Relaxed structures: Cr

The crystal structure of Cr was changed from bcc to fcc or hcp. The composition was held, and the atoms and the lattice relaxed within each structure's symmetry.

Cr (Fm-3m), unstable to distortion according to a learned potential, relaxed in PBEsol (GPAW):
{"group": "Fm-3m", "cell": {"a": 3.58}, "sites": [["Cr", "4a", 0, 0, 0]]}
